Relaxed structures: TiNi2Si6

In TiNi2Si6, a fraction x of the Ti atoms was replaced by Zr. Every composition used one cell of 18 atoms with 2 of these sites, and the atoms and the lattice relaxed.

TiNi2Si6 (C2/m), relaxed in r2SCAN (VASP):
{"group": "C2/m", "cell": {"a": 7.457, "b": 10.643, "c": 3.648, "beta": 119.26}, "sites": [["Ni", "4g", 0, 0.191, 0], ["Si", "4i", 0.2076, 0, 0.2078], ["Si", "8j", 0.2192, 0.1696, 0.7188], ["Ti", "2b", 0, 0.5, 0]]}

TiNi2Si6 (C2/m), relaxed in PBEsol (VASP):
{"group": "C2/m", "cell": {"a": 7.454, "b": 10.575, "c": 3.649, "beta": 119.29}, "sites": [["Ni", "4g", 0, 0.1927, 0], ["Si", "4i", 0.2096, 0, 0.2096], ["Si", "8j", 0.2184, 0.1692, 0.7182], ["Ti", "2b", 0, 0.5, 0]]}

ZrTiNi4Si12 (C2/m), relaxed in PBEsol (VASP):
{"group": "C2/m", "cell": {"a": 7.549, "b": 10.608, "c": 7.365, "beta": 119.21}, "sites": [["Ni", "4g", 0, 0.1977, 0], ["Ni", "4h", 0, 0.1999, 0.5], ["Si", "4i", 0.1974, 0, 0.6029], ["Si", "4i", 0.1985, 0, 0.0948], ["Si", "8j", 0.2066, 0.1735, 0.3534], ["Si", "8j", 0.2162, 0.1701, 0.8582], ["Ti", "2b", 0, 0.5, 0], ["Zr", "2d", 0, 0.5, 0.5]]}

ZrNi2Si6 (Immm), relaxed in r2SCAN (VASP):
{"group": "Immm", "cell": {"a": 3.705, "b": 6.658, "c": 10.77}, "sites": [["Ni", "4i", 0, 0, 0.2046], ["Si", "4g", 0, 0.1867, 0], ["Si", "8l", 0, 0.2937, 0.3252], ["Zr", "2c", 0, 0, 0.5]]}

ZrNi2Si6 (started in Immm), relaxed in PBEsol (VASP):
{"group": "C2/m", "cell": {"a": 7.621, "b": 10.675, "c": 3.697, "beta": 119.0}, "sites": [["Ni", "4g", 0, 0.2055, 0], ["Si", "4i", 0.1885, 0, 0.1886], ["Si", "8j", 0.2059, 0.1742, 0.7058], ["Zr", "2b", 0, 0.5, 0]]}
